Relaxed structures: CoAgCu4

Films of CoAgCu4 with (110) faces were cut to different thicknesses. Each has the bulk's composition, and bare surfaces. The in-plane lattice was held at the bulk's, and all atoms relaxed.

CoAgCu4 (P4mm), spin-polarized, relaxed in PBEsol:
{"group": "P4mm", "cell": {"a": 2.598, "c": 10.777}, "sites": [["Ag", "1a", 0, 0, 0.667], ["Co", "1a", 0, 0, 0.0096], ["Cu", "1a", 0, 0, 0.3233], ["Cu", "1b", 0.5, 0.5, 0.1652], ["Cu", "1b", 0.5, 0.5, 0.4807], ["Cu", "1b", 0.5, 0.5, 0.8541]]}

CoAgCu4 (P4mm), spin-polarized, relaxed in r2SCAN+rVV10:
{"group": "P4mm", "cell": {"a": 2.593, "c": 10.917}, "sites": [["Ag", "1a", 0, 0, 0.6653], ["Co", "1a", 0, 0, 0.0101], ["Cu", "1a", 0, 0, 0.3245], ["Cu", "1b", 0.5, 0.5, 0.1683], ["Cu", "1b", 0.5, 0.5, 0.4797], ["Cu", "1b", 0.5, 0.5, 0.852]]}

The (110) surface of CoAgCu4 (P4mm), 3.7 Å film, spin-polarized, relaxed in r2SCAN:
12
Lattice="10.9821 0 0 0 3.6814 0 0 0 14.8369" pbc="T T F"
Ag 3.709 1.841 6.339
Cu 9.06 0 6.541
Cu 1.758 0 6.582
Cu 5.656 0 6.586
Cu 7.368 1.841 6.555
Co 10.886 1.841 6.741
Co 10.886 0 8.096
Cu 7.368 0 8.282
Cu 1.758 1.841 8.255
Cu 5.656 1.841 8.251
Cu 9.06 1.841 8.296
Ag 3.709 0 8.498

The (110) surface of CoAgCu4 (P4mm), 3.7 Å film, spin-polarized, relaxed in PBEsol:
12
Lattice="10.7771 0 0 0 3.6738 0 0 0 14.8369" pbc="T T F"
Ag 3.641 1.837 6.347
Cu 8.889 0 6.54
Cu 7.222 1.837 6.542
Cu 1.735 0 6.575
Cu 5.542 0 6.577
Co 10.691 1.837 6.755
Co 10.691 0 8.082
Cu 7.222 0 8.295
Cu 1.735 1.837 8.262
Cu 5.542 1.837 8.26
Cu 8.889 1.837 8.297
Ag 3.641 0 8.489

The (110) surface of CoAgCu4 (P4mm), 3.7 Å film, spin-polarized, relaxed in r2SCAN+rVV10:
12
Lattice="10.9219 0 0 0 3.6658 0 0 0 14.8369" pbc="T T F"
Ag 3.688 1.833 6.341
Cu 9.012 0 6.537
Cu 1.748 0 6.578
Cu 5.624 0 6.584
Cu 7.328 1.833 6.553
Co 10.827 1.833 6.737
Co 10.827 0 8.1
Cu 7.328 0 8.284
Cu 1.748 1.833 8.259
Cu 5.624 1.833 8.253
Cu 9.012 1.833 8.299
Ag 3.688 0 8.496

The (110) surface of CoAgCu4 (P4mm), 5.5 Å film, spin-polarized, relaxed in r2SCAN:
18
Lattice="10.9821 0 0 0 3.6814 0 0 0 16.6738" pbc="T T F"
Ag 3.717 1.841 6.244
Cu 5.697 0 6.534
Cu 1.689 0 6.622
Cu 9.085 0 6.621
Cu 7.353 1.841 6.559
Co 10.898 1.841 6.804
Ag 3.729 0 8.337
Cu 7.331 0 8.337
Co 10.902 0 8.337
Cu 1.823 1.841 8.337
Cu 5.622 1.841 8.337
Cu 9.028 1.841 8.337
Co 10.898 1.841 9.869
Cu 1.689 0 10.052
Cu 5.697 0 10.139
Cu 9.085 0 10.052
Cu 7.353 1.841 10.115
Ag 3.717 1.841 10.43

The (110) surface of CoAgCu4 (P4mm), 5.5 Å film, spin-polarized, relaxed in PBEsol:
18
Lattice="10.7771 0 0 0 3.6738 0 0 0 16.6738" pbc="T T F"
Ag 3.624 1.837 6.267
Cu 5.577 0 6.531
Cu 7.224 1.837 6.548
Cu 1.628 0 6.602
Cu 8.96 0 6.612
Co 10.701 1.837 6.817
Ag 3.652 0 8.337
Cu 7.2 0 8.337
Co 10.708 0 8.337
Cu 1.801 1.837 8.337
Cu 5.515 1.837 8.337
Cu 8.854 1.837 8.337
Co 10.701 1.837 9.857
Cu 1.628 0 10.072
Cu 5.577 0 10.143
Cu 8.96 0 10.061
Cu 7.224 1.837 10.126
Ag 3.624 1.837 10.406

The (110) surface of CoAgCu4 (P4mm), 5.5 Å film, spin-polarized, relaxed in r2SCAN+rVV10:
18
Lattice="10.9219 0 0 0 3.6658 0 0 0 16.6738" pbc="T T F"
Ag 3.693 1.833 6.248
Cu 5.663 0 6.535
Cu 1.681 0 6.617
Cu 9.038 0 6.618
Cu 7.313 1.833 6.559
Co 10.84 1.833 6.8
Ag 3.707 0 8.337
Cu 7.291 0 8.337
Co 10.844 0 8.337
Cu 1.813 1.833 8.337
Cu 5.59 1.833 8.337
Cu 8.98 1.833 8.337
Co 10.84 1.833 9.874
Cu 1.681 0 10.057
Cu 5.663 0 10.139
Cu 9.038 0 10.056
Cu 7.313 1.833 10.115
Ag 3.693 1.833 10.426

The (110) surface of CoAgCu4 (P4mm), 7.3 Å film, spin-polarized, relaxed in r2SCAN:
24
Lattice="10.9821 0 0 0 3.6814 0 0 0 18.5106" pbc="T T F"
Ag 3.636 1.841 6.174
Cu 5.722 0 6.494
Cu 1.6 0 6.605
Cu 7.432 1.841 6.596
Cu 9.161 0 6.682
Co 10.885 1.841 6.791
Ag 3.72 0 8.217
Cu 7.315 0 8.343
Cu 5.629 1.841 8.281
Co 10.926 0 8.42
Cu 1.778 1.841 8.359
Cu 9.069 1.841 8.411
Cu 9.069 0 10.099
Co 10.926 1.841 10.091
Cu 1.778 0 10.151
Cu 5.629 0 10.23
Cu 7.315 1.841 10.168
Ag 3.72 1.841 10.293
Co 10.885 0 11.72
Cu 9.161 1.841 11.829
Cu 7.432 0 11.915
Cu 1.6 1.841 11.906
Cu 5.722 1.841 12.016
Ag 3.636 0 12.337

The (110) surface of CoAgCu4 (P4mm), 7.3 Å film, spin-polarized, relaxed in PBEsol:
24
Lattice="10.7771 0 0 0 3.6738 0 0 0 18.5106" pbc="T T F"
Ag 3.58 1.837 6.203
Cu 5.602 0 6.491
Cu 1.595 0 6.594
Cu 7.29 1.837 6.59
Cu 8.979 0 6.676
Co 10.69 1.837 6.867
Ag 3.646 0 8.232
Cu 7.172 0 8.348
Co 10.726 0 8.346
Cu 5.511 1.837 8.278
Cu 1.738 1.837 8.378
Cu 8.911 1.837 8.423
Cu 1.738 0 10.133
Cu 8.911 0 10.087
Cu 5.511 0 10.233
Cu 7.172 1.837 10.162
Co 10.726 1.837 10.164
Ag 3.646 1.837 10.278
Co 10.69 0 11.644
Cu 8.979 1.837 11.834
Cu 7.29 0 11.921
Cu 1.595 1.837 11.917
Cu 5.602 1.837 12.02
Ag 3.58 0 12.308

The (110) surface of CoAgCu4 (P4mm), 7.3 Å film, spin-polarized, relaxed in r2SCAN+rVV10:
24
Lattice="10.9219 0 0 0 3.6658 0 0 0 18.5106" pbc="T T F"
Ag 3.619 1.833 6.185
Cu 5.687 0 6.497
Cu 1.596 0 6.605
Cu 7.39 1.833 6.597
Cu 9.109 0 6.681
Co 10.826 1.833 6.788
Ag 3.699 0 8.223
Cu 7.275 0 8.346
Cu 5.596 1.833 8.285
Co 10.866 0 8.421
Cu 1.768 1.833 8.361
Cu 9.02 1.833 8.412
Cu 1.768 0 10.15
Cu 9.02 0 10.099
Co 10.866 1.833 10.09
Cu 5.596 0 10.226
Cu 7.275 1.833 10.165
Ag 3.699 1.833 10.288
Co 10.826 0 11.723
Cu 9.109 1.833 11.83
Cu 7.39 0 11.914
Cu 1.596 1.833 11.906
Cu 5.687 1.833 12.014
Ag 3.619 0 12.326
